Relaxed structures: Cs2AgSbBr6

In Cs2AgSbBr6, one Br atom in 18 was replaced by S, Se or Te. All runs used one cell of 30 atoms, in which the atoms and the lattice relaxed.

Cs2AgSbBr6 (Fm-3m), relaxed in LDA (CP2K):
{"group": "Fm-3m", "cell": {"a": 10.958}, "sites": [["Ag", "4b", 0, 0, 0.5], ["Br", "24e", 0, 0, 0.2534], ["Cs", "8c", 0.25, 0.25, 0.25], ["Sb", "4a", 0, 0, 0]]}

S substituting for Br in Cs2AgSbBr6 (Fm-3m), 1 in 18, relaxed in PBEsol (VASP):
30
Lattice="0 -5.5244 -5.5244 0 -5.5244 5.5244 -16.3181 -5.5244 0" pbc="T T T"
Br -10.877 -11.049 -2.77
Cs -13.624 -8.287 -2.762
Cs -8.167 -8.287 -2.762
Cs -2.689 -8.287 -2.762
Br -5.477 -5.524 -2.761
Br -0.007 -5.524 -2.729
Br -10.877 -13.819 0
Br -13.578 -11.049 0
Sb -10.85 -11.049 0
Br -8.052 -11.049 0
Ag -5.34 -11.049 0
Br -2.724 -11.049 0
Br -10.877 -8.279 0
Br -5.477 -8.286 0
Br -0.007 -8.253 0
Sb -15.95 -5.524 0
S -13.603 -5.524 0
Ag -11.088 -5.524 0
Br -8.294 -5.524 0
Sb -5.503 -5.524 0
Br -2.744 -5.524 0
Ag -0.007 -5.524 0
Br -5.477 -2.763 0
Br -0.007 -2.795 0
Br -0.007 -5.524 2.729
Br -10.877 -11.049 2.77
Cs -13.624 -8.287 2.762
Cs -8.167 -8.287 2.762
Cs -2.689 -8.287 2.762
Br -5.477 -5.524 2.761

S substituting for Br in Cs2AgSbBr6 (Fm-3m), 1 in 18, relaxed in LDA (CP2K):
30
Lattice="0 -5.4667 -5.4667 0 -5.4667 5.4667 -16.1548 -5.4667 0" pbc="T T T"
Br -10.771 -10.933 -2.762
Br -5.418 -5.467 -2.756
Cs -13.491 -8.2 -2.733
Cs -8.082 -8.2 -2.733
Cs -2.663 -8.2 -2.733
Br -0.024 -5.467 -2.68
Br -10.771 -13.696 0
Br -13.464 -10.933 0
Sb -10.742 -10.933 0
Br -7.956 -10.933 0
Ag -5.28 -10.933 0
Br -2.686 -10.933 0
Br -10.771 -8.171 0
Br -5.418 -8.223 0
Br -0.024 -8.146 0
Sb -15.771 -5.467 0
S -13.439 -5.467 0
Ag -10.969 -5.467 0
Br -8.231 -5.467 0
Sb -5.445 -5.467 0
Br -2.7 -5.467 0
Ag -0.007 -5.467 0
Br -0.024 -2.787 0
Br -5.418 -2.711 0
Cs -13.491 -8.2 2.733
Cs -8.082 -8.2 2.733
Cs -2.663 -8.2 2.733
Br -0.024 -5.467 2.68
Br -10.771 -10.933 2.762
Br -5.418 -5.467 2.756

Se substituting for Br in Cs2AgSbBr6 (Fm-3m), 1 in 18, relaxed in PBEsol (VASP):
30
Lattice="0 -5.5215 -5.5215 0 -5.5215 5.5215 -16.4493 -5.5215 0" pbc="T T T"
Br -10.947 -11.043 -2.768
Cs -13.753 -8.282 -2.761
Cs -8.223 -8.282 -2.761
Cs -2.727 -8.282 -2.761
Br -5.509 -5.522 -2.764
Br -0.061 -5.522 -2.725
Br -10.947 -13.811 0
Ag -16.446 -11.043 0
Br -13.68 -11.043 0
Sb -10.929 -11.043 0
Br -8.13 -11.043 0
Ag -5.396 -11.043 0
Br -2.761 -11.043 0
Br -10.947 -8.275 0
Br -5.509 -8.286 0
Br -0.061 -8.246 0
Sb -16.165 -5.522 0
Se -13.68 -5.522 0
Ag -11.045 -5.522 0
Br -8.309 -5.522 0
Sb -5.511 -5.522 0
Br -2.766 -5.522 0
Br -5.509 -2.757 0
Br -0.061 -2.797 0
Br -0.061 -5.522 2.725
Br -10.947 -11.043 2.768
Cs -13.753 -8.282 2.761
Cs -8.223 -8.282 2.761
Cs -2.727 -8.282 2.761
Br -5.509 -5.522 2.764

Se substituting for Br in Cs2AgSbBr6 (Fm-3m), 1 in 18, relaxed in LDA (CP2K):
30
Lattice="0 -5.4658 -5.4658 0 -5.4658 5.4658 -16.2859 -5.4658 0" pbc="T T T"
Br -10.835 -10.932 -2.761
Br -5.452 -5.466 -2.758
Cs -13.621 -8.199 -2.733
Cs -8.135 -8.199 -2.733
Cs -2.702 -8.199 -2.733
Br -0.077 -5.466 -2.676
Br -10.835 -13.693 0
Ag -16.283 -10.932 0
Br -13.567 -10.932 0
Sb -10.822 -10.932 0
Br -8.032 -10.932 0
Ag -5.342 -10.932 0
Br -2.734 -10.932 0
Br -10.835 -8.17 0
Br -5.452 -8.224 0
Br -0.077 -8.142 0
Sb -15.989 -5.466 0
Se -13.527 -5.466 0
Ag -10.929 -5.466 0
Br -8.24 -5.466 0
Sb -5.45 -5.466 0
Br -2.717 -5.466 0
Br -0.077 -2.79 0
Br -5.452 -2.707 0
Cs -13.621 -8.199 2.733
Cs -8.135 -8.199 2.733
Cs -2.702 -8.199 2.733
Br -0.077 -5.466 2.676
Br -10.835 -10.932 2.761
Br -5.452 -5.466 2.758

Te substituting for Br in Cs2AgSbBr6 (Fm-3m), 1 in 18, relaxed in PBEsol (VASP) (doubtful: the cells may differ in a second way, such as a distortion that only some of them made, so their differences needn't come from the stated change):
30
Lattice="-0.0156 -5.5265 -5.5661 -0.0139 -5.523 5.5625 -16.5395 -5.5688 -0.0044" pbc="T T T"
Cs -13.85 -8.519 -2.949
Br -10.996 -11.007 -2.771
Cs -8.27 -8.264 -2.799
Cs -2.803 -8.293 -2.768
Br -5.56 -5.514 -2.776
Br -0.121 -5.528 -2.754
Br -16.475 -13.84 -0.012
Br -11.173 -13.77 -0.015
Br -8.205 -11.19 -0.011
Ag -16.539 -11.083 -0.008
Sb -10.996 -10.998 -0.004
Ag -5.497 -11.035 -0.003
Br -13.772 -10.911 -0.001
Br -2.869 -10.896 0.002
Br -5.708 -8.28 -0.003
Br -10.77 -8.247 0.007
Te -13.695 -6.117 -0.019
Br -2.8 -5.676 -0.011
Sb -16.395 -5.603 -0.007
Ag -11.034 -5.452 -0.001
Sb -5.536 -5.516 -0.001
Br -8.341 -5.331 0.009
Br -0.332 -2.802 -0.003
Br -5.39 -2.749 0.001
Br -0.135 -5.524 2.746
Br -10.983 -11.022 2.764
Cs -8.269 -8.262 2.799
Cs -2.802 -8.293 2.759
Br -5.542 -5.516 2.773
Cs -13.848 -8.513 2.922

Te substituting for Br in Cs2AgSbBr6 (Fm-3m), 1 in 18, relaxed in r2SCAN (VASP) (doubtful: the cells may differ in a second way, such as a distortion that only some of them made, so their differences needn't come from the stated change):
30
Lattice="-0.0048 -5.6061 -5.6093 -0.0056 -5.6066 5.6098 -16.8641 -5.6216 0.0015" pbc="T T T"
Cs -14.121 -8.472 -2.855
Br -11.177 -11.208 -2.782
Cs -8.421 -8.402 -2.811
Cs -2.843 -8.413 -2.798
Br -5.647 -5.606 -2.786
Br -0.14 -5.61 -2.787
Br -11.246 -13.982 0.005
Br -8.381 -11.257 0.001
Ag -16.857 -11.228 0.002
Br -13.997 -11.171 -0.001
Sb -11.193 -11.198 -0.001
Ag -5.579 -11.209 -0.001
Br -2.895 -11.162 -0.002
Br -11.113 -8.422 -0.006
Br -5.704 -8.389 0
Br -0.07 -8.4 0.001
Te -14.006 -5.783 0.01
Br -2.886 -5.655 0.002
Sb -16.71 -5.639 0.002
Ag -11.201 -5.583 -0.001
Sb -5.629 -5.604 -0.001
Br -8.459 -5.544 -0.002
Br -5.603 -2.82 -0.002
Br -0.205 -2.829 0
Br -11.183 -11.197 2.78
Cs -8.422 -8.403 2.807
Cs -2.844 -8.413 2.798
Br -5.652 -5.604 2.784
Br -0.133 -5.61 2.788
Cs -14.122 -8.477 2.864

Te substituting for Br in Cs2AgSbBr6 (Fm-3m), 1 in 18, relaxed in LDA (CP2K) (doubtful: the cells may differ in a second way, such as a distortion that only some of them made, so their differences needn't come from the stated change):
30
Lattice="-0.0184 -5.4489 -5.5372 -0.0183 -5.4489 5.5371 -16.3263 -5.5038 -0.0001" pbc="T T T"
Cs -13.686 -8.434 -2.956
Br -10.848 -10.855 -2.773
Cs -8.155 -8.143 -2.796
Br -5.48 -5.44 -2.778
Cs -2.774 -8.193 -2.732
Br -0.125 -5.467 -2.717
Br -16.191 -13.647 -0.001
Br -11.165 -13.592 -0.002
Br -8.092 -11.171 0
Ag -16.336 -10.948 -0.001
Ag -5.442 -10.883 -0.001
Sb -10.865 -10.832 -0.001
Br -13.627 -10.628 -0.001
Br -2.853 -10.649 -0.001
Br -5.775 -8.188 -0.001
Br -10.461 -8.096 0
Te -13.504 -6.188 -0.001
Br -2.743 -5.723 -0.001
Sb -16.165 -5.565 -0.001
Ag -10.9 -5.376 -0.001
Sb -5.467 -5.439 -0.001
Br -8.251 -5.102 0
Br -0.454 -2.794 -0.001
Br -5.184 -2.69 -0.001
Cs -2.775 -8.193 2.733
Br -0.124 -5.467 2.716
Br -10.849 -10.858 2.771
Cs -8.155 -8.143 2.796
Br -5.48 -5.44 2.777
Cs -13.687 -8.434 2.954
